Relaxed structures: MnNiSi4

In MnNiSi4, every Si atom was replaced by Ga, Ge or Sn. Each began in the structure of MnNiSi4, and the atoms and the lattice relaxed within its symmetry.

MnNiSi4 (P4/mmm), relaxed in BEEF-vdW (VASP):
{"group": "P4/mmm", "cell": {"a": 2.764, "c": 10.24}, "sites": [["Mn", "1a", 0, 0, 0], ["Ni", "1b", 0, 0, 0.5], ["Si", "2h", 0.5, 0.5, 0.1313], ["Si", "2h", 0.5, 0.5, 0.3607]]}

MnNiGa4 (P4/mmm), spin-polarized, relaxed in PBEsol (VASP):
{"group": "P4/mmm", "cell": {"a": 2.722, "c": 11.603}, "sites": [["Ga", "2h", 0.5, 0.5, 0.1473], ["Ga", "2h", 0.5, 0.5, 0.3639], ["Mn", "1a", 0, 0, 0], ["Ni", "1b", 0, 0, 0.5]]}

MnNiGa4 (P4/mmm), spin-polarized, relaxed in BEEF-vdW (VASP):
{"group": "P4/mmm", "cell": {"a": 2.788, "c": 11.808}, "sites": [["Ga", "2h", 0.5, 0.5, 0.1475], ["Ga", "2h", 0.5, 0.5, 0.3644], ["Mn", "1a", 0, 0, 0], ["Ni", "1b", 0, 0, 0.5]]}

MnNiGe4 (P4/mmm), spin-polarized, relaxed in PBEsol (VASP):
{"group": "P4/mmm", "cell": {"a": 2.864, "c": 10.749}, "sites": [["Ge", "2h", 0.5, 0.5, 0.1312], ["Ge", "2h", 0.5, 0.5, 0.3632], ["Mn", "1a", 0, 0, 0], ["Ni", "1b", 0, 0, 0.5]]}

MnNiGe4 (P4/mmm), spin-polarized, relaxed in BEEF-vdW (VASP):
{"group": "P4/mmm", "cell": {"a": 2.939, "c": 11.394}, "sites": [["Ge", "2h", 0.5, 0.5, 0.1421], ["Ge", "2h", 0.5, 0.5, 0.3695], ["Mn", "1a", 0, 0, 0], ["Ni", "1b", 0, 0, 0.5]]}

MnNiSn4 (P4/mmm), spin-polarized, not the ground state, unstable to distortion according to a learned potential, relaxed in PBEsol (VASP):
{"group": "P4/mmm", "cell": {"a": 3.14, "c": 12.345}, "sites": [["Mn", "1a", 0, 0, 0], ["Ni", "1b", 0, 0, 0.5], ["Sn", "2h", 0.5, 0.5, 0.136], ["Sn", "2h", 0.5, 0.5, 0.3729]]}

MnNiSn4 (P4/mmm), spin-polarized, not the ground state, unstable to distortion according to a learned potential, relaxed in BEEF-vdW (VASP):
{"group": "P4/mmm", "cell": {"a": 3.213, "c": 12.934}, "sites": [["Mn", "1a", 0, 0, 0], ["Ni", "1b", 0, 0, 0.5], ["Sn", "2h", 0.5, 0.5, 0.1393], ["Sn", "2h", 0.5, 0.5, 0.3761]]}

MnNiGa4 (P4/mmm), held on the lattice of MnNiSi4, spin-polarized, relaxed in r2SCAN (VASP):
{"group": "P4/mmm", "cell": {"a": 2.753, "c": 10.126}, "sites": [["Ga", "2h", 0.5, 0.5, 0.1452], ["Ga", "2h", 0.5, 0.5, 0.3691], ["Mn", "1a", 0, 0, 0], ["Ni", "1b", 0, 0, 0.5]]}

MnNiGa4 (P4/mmm), held on the lattice of MnNiSi4, spin-polarized, relaxed in PBEsol (VASP):
{"group": "P4/mmm", "cell": {"a": 2.737, "c": 10.188}, "sites": [["Ga", "2h", 0.5, 0.5, 0.1436], ["Ga", "2h", 0.5, 0.5, 0.3674], ["Mn", "1a", 0, 0, 0], ["Ni", "1b", 0, 0, 0.5]]}

MnNiGa4 (P4/mmm), held on the lattice of MnNiSi4, spin-polarized, relaxed in BEEF-vdW (VASP):
{"group": "P4/mmm", "cell": {"a": 2.764, "c": 10.24}, "sites": [["Ga", "2h", 0.5, 0.5, 0.1435], ["Ga", "2h", 0.5, 0.5, 0.3674], ["Mn", "1a", 0, 0, 0], ["Ni", "1b", 0, 0, 0.5]]}
